Relaxed structures: Mg2ZrSnO6

In Mg2ZrSnO6, every Sn atom was replaced by Si, Ge or Pb. Each began in the structure of Mg2ZrSnO6, and the atoms and the lattice relaxed within its symmetry.

Mg2ZrSnO6 (R3), relaxed in PBEsol (VASP):
{"group": "R3", "cell": {"a": 5.266, "c": 14.158}, "sites": [["Mg", "3a", 0, 0, 0.4962], ["Mg", "3a", 0, 0, 0.9997], ["O", "9b", 0.0348, 0.6699, 0.2721], ["O", "9b", 0.0349, 0.3622, 0.7715], ["Sn", "3a", 0, 0, 0.7067], ["Zr", "3a", 0, 0, 0.2099]]}

Mg2ZrSnO6 (R3), relaxed in TPSS (VASP):
{"group": "R3", "cell": {"a": 5.293, "c": 14.225}, "sites": [["Mg", "3a", 0, 0, 0.496], ["Mg", "3a", 0, 0, 0.9998], ["O", "9b", 0.0346, 0.3622, 0.7713], ["O", "9b", 0.0349, 0.669, 0.2722], ["Sn", "3a", 0, 0, 0.7067], ["Zr", "3a", 0, 0, 0.2103]]}

Mg2ZrSnO6 (R3), relaxed in HSE06 (VASP):
{"group": "R3", "cell": {"a": 5.254, "c": 14.162}, "sites": [["Mg", "3a", 0, 0, 0.4961], ["Mg", "3a", 0, 0, 0.9996], ["O", "9b", 0.0346, 0.3598, 0.7715], ["O", "9b", 0.0355, 0.6709, 0.2726], ["Sn", "3a", 0, 0, 0.7061], ["Zr", "3a", 0, 0, 0.2093]]}

Mg2ZrSnO6 (R3), relaxed in AM05 (SIESTA):
{"group": "R3", "cell": {"a": 5.31, "c": 14.2}, "sites": [["Mg", "3a", 0, 0, 0.0008], ["Mg", "3a", 0, 0, 0.504], ["O", "9b", 0.0045, 0.7022, 0.3951], ["O", "9b", 0.0052, 0.3012, 0.8951], ["Sn", "3a", 0, 0, 0.292], ["Zr", "3a", 0, 0, 0.7892]]}

Mg2ZrSiO6 (R3), relaxed in r2SCAN (VASP):
{"group": "R3", "cell": {"a": 5.054, "c": 13.537}, "sites": [["Mg", "3a", 0, 0, 0.4899], ["Mg", "3a", 0, 0, 0.9983], ["O", "9b", 0.0135, 0.3845, 0.435], ["O", "9b", 0.06, 0.6825, 0.2798], ["Si", "3a", 0, 0, 0.7017], ["Zr", "3a", 0, 0, 0.2089]]}

Mg2ZrSiO6 (R3), relaxed in PBEsol (VASP):
{"group": "R3", "cell": {"a": 5.064, "c": 13.514}, "sites": [["Mg", "3a", 0, 0, 0.0031], ["Mg", "3a", 0, 0, 0.511], ["O", "9b", 0.0191, 0.7285, 0.3865], ["O", "9b", 0.0529, 0.3461, 0.8976], ["Si", "3a", 0, 0, 0.2984], ["Zr", "3a", 0, 0, 0.7919]]}

Mg2ZrSiO6 (R3), relaxed in TPSS (VASP):
{"group": "R3", "cell": {"a": 5.087, "c": 13.575}, "sites": [["Mg", "3a", 0, 0, 0.003], ["Mg", "3a", 0, 0, 0.5114], ["O", "9b", 0.0181, 0.7284, 0.3864], ["O", "9b", 0.0532, 0.3468, 0.8978], ["Si", "3a", 0, 0, 0.2983], ["Zr", "3a", 0, 0, 0.7914]]}

Mg2ZrSiO6 (R3), relaxed in HSE06 (VASP):
{"group": "R3", "cell": {"a": 5.049, "c": 13.503}, "sites": [["Mg", "3a", 0, 0, 0.0024], ["Mg", "3a", 0, 0, 0.5106], ["O", "9b", 0.0184, 0.7283, 0.3865], ["O", "9b", 0.0528, 0.3467, 0.898], ["Si", "3a", 0, 0, 0.2985], ["Zr", "3a", 0, 0, 0.7916]]}

Mg2ZrSiO6 (R3), relaxed in AM05 (SIESTA):
{"group": "R3", "cell": {"a": 5.095, "c": 13.516}, "sites": [["Mg", "3a", 0, 0, 0.4872], ["Mg", "3a", 0, 0, 0.9956], ["O", "9b", 0.0122, 0.3891, 0.4364], ["O", "9b", 0.0643, 0.6893, 0.2805], ["Si", "3a", 0, 0, 0.7017], ["Zr", "3a", 0, 0, 0.2082]]}

Mg2ZrGeO6 (R3), relaxed in r2SCAN (VASP):
{"group": "R3", "cell": {"a": 5.133, "c": 13.807}, "sites": [["Ge", "3a", 0, 0, 0.7036], ["Mg", "3a", 0, 0, 0.4934], ["Mg", "3a", 0, 0, 0.9997], ["O", "9b", 0.0357, 0.3358, 0.7693], ["O", "9b", 0.0481, 0.675, 0.2762], ["Zr", "3a", 0, 0, 0.2099]]}

Mg2ZrGeO6 (R3), relaxed in PBEsol (VASP):
{"group": "R3", "cell": {"a": 5.142, "c": 13.793}, "sites": [["Ge", "3a", 0, 0, 0.2961], ["Mg", "3a", 0, 0, 0.0012], ["Mg", "3a", 0, 0, 0.5071], ["O", "9b", 0.0033, 0.3711, 0.5635], ["O", "9b", 0.0109, 0.7159, 0.3904], ["Zr", "3a", 0, 0, 0.7905]]}

Mg2ZrGeO6 (R3), relaxed in TPSS (VASP):
{"group": "R3", "cell": {"a": 5.177, "c": 13.888}, "sites": [["Ge", "3a", 0, 0, 0.2961], ["Mg", "3a", 0, 0, 0.0008], ["Mg", "3a", 0, 0, 0.5071], ["O", "9b", 0.0055, 0.3705, 0.5635], ["O", "9b", 0.0088, 0.7144, 0.3908], ["Zr", "3a", 0, 0, 0.7899]]}

Mg2ZrGeO6 (R3), relaxed in HSE06 (VASP):
{"group": "R3", "cell": {"a": 5.127, "c": 13.783}, "sites": [["Ge", "3a", 0, 0, 0.7036], ["Mg", "3a", 0, 0, 0.493], ["Mg", "3a", 0, 0, 0.999], ["O", "9b", 0.0373, 0.335, 0.7696], ["O", "9b", 0.0498, 0.678, 0.2765], ["Zr", "3a", 0, 0, 0.2094]]}

Mg2ZrGeO6 (R3), relaxed in AM05 (SIESTA):
{"group": "R3", "cell": {"a": 5.182, "c": 13.844}, "sites": [["Ge", "3a", 0, 0, 0.7051], ["Mg", "3a", 0, 0, 0.4925], ["Mg", "3a", 0, 0, 0.9983], ["O", "9b", 0.0405, 0.3395, 0.7701], ["O", "9b", 0.0495, 0.6787, 0.2756], ["Zr", "3a", 0, 0, 0.2103]]}

Mg2ZrPbO6 (R3), relaxed in PBEsol (VASP):
{"group": "R3", "cell": {"a": 5.339, "c": 14.288}, "sites": [["Mg", "3a", 0, 0, 0.5003], ["Mg", "3a", 0, 0, 0.9993], ["O", "9b", 0.0025, 0.6956, 0.602], ["O", "9b", 0.0155, 0.3002, 0.1046], ["Pb", "3a", 0, 0, 0.7123], ["Zr", "3a", 0, 0, 0.2117]]}

Mg2ZrPbO6 (R3), relaxed in TPSS (VASP):
{"group": "R3", "cell": {"a": 5.373, "c": 14.36}, "sites": [["Mg", "3a", 0, 0, 0.0005], ["Mg", "3a", 0, 0, 0.4997], ["O", "9b", 0.03, 0.6706, 0.0648], ["O", "9b", 0.051, 0.3659, 0.5622], ["Pb", "3a", 0, 0, 0.2878], ["Zr", "3a", 0, 0, 0.7878]]}

Mg2ZrPbO6 (R3), relaxed in AM05 (SIESTA):
{"group": "R3", "cell": {"a": 5.389, "c": 14.341}, "sites": [["Mg", "3a", 0, 0, 0.0014], ["Mg", "3a", 0, 0, 0.4996], ["O", "9b", 0.028, 0.6679, 0.0654], ["O", "9b", 0.0532, 0.3686, 0.5622], ["Pb", "3a", 0, 0, 0.2857], ["Zr", "3a", 0, 0, 0.7872]]}

Mg2ZrPbO6 (R3), held on the lattice of Mg2ZrSnO6, relaxed in r2SCAN (VASP):
{"group": "R3", "cell": {"a": 5.26, "c": 14.175}, "sites": [["Mg", "3a", 0, 0, 0.4985], ["Mg", "3a", 0, 0, 0.9997], ["O", "9b", 0.0328, 0.6757, 0.0651], ["O", "9b", 0.05, 0.3624, 0.563], ["Pb", "3a", 0, 0, 0.2867], ["Zr", "3a", 0, 0, 0.7874]]}

Mg2ZrPbO6 (R3), held on the lattice of Mg2ZrSnO6, relaxed in PBEsol (VASP):
{"group": "R3", "cell": {"a": 5.266, "c": 14.158}, "sites": [["Mg", "3a", 0, 0, 0.0002], ["Mg", "3a", 0, 0, 0.4989], ["O", "9b", 0.0319, 0.6739, 0.0651], ["O", "9b", 0.0507, 0.3643, 0.5627], ["Pb", "3a", 0, 0, 0.2867], ["Zr", "3a", 0, 0, 0.7875]]}

Mg2ZrPbO6 (R3), held on the lattice of Mg2ZrSnO6, relaxed in TPSS (VASP):
{"group": "R3", "cell": {"a": 5.293, "c": 14.225}, "sites": [["Mg", "3a", 0, 0, 0], ["Mg", "3a", 0, 0, 0.5013], ["O", "9b", 0.0091, 0.6999, 0.6014], ["O", "9b", 0.0236, 0.3031, 0.1038], ["Pb", "3a", 0, 0, 0.7133], ["Zr", "3a", 0, 0, 0.2132]]}

Mg2ZrPbO6 (R3), held on the lattice of Mg2ZrSnO6, relaxed in HSE06 (VASP):
{"group": "R3", "cell": {"a": 5.254, "c": 14.163}, "sites": [["Mg", "3a", 0, 0, 0.5006], ["Mg", "3a", 0, 0, 0.9998], ["O", "9b", 0.0052, 0.6978, 0.6024], ["O", "9b", 0.0152, 0.3027, 0.1042], ["Pb", "3a", 0, 0, 0.7119], ["Zr", "3a", 0, 0, 0.2114]]}

Mg2ZrPbO6 (R3), held on the lattice of Mg2ZrSnO6, relaxed in AM05 (SIESTA):
{"group": "R3", "cell": {"a": 5.31, "c": 14.2}, "sites": [["Mg", "3a", 0, 0, 0.5012], ["Mg", "3a", 0, 0, 0.999], ["O", "9b", 0.0063, 0.6979, 0.6008], ["O", "9b", 0.0224, 0.3003, 0.1038], ["Pb", "3a", 0, 0, 0.7153], ["Zr", "3a", 0, 0, 0.2137]]}
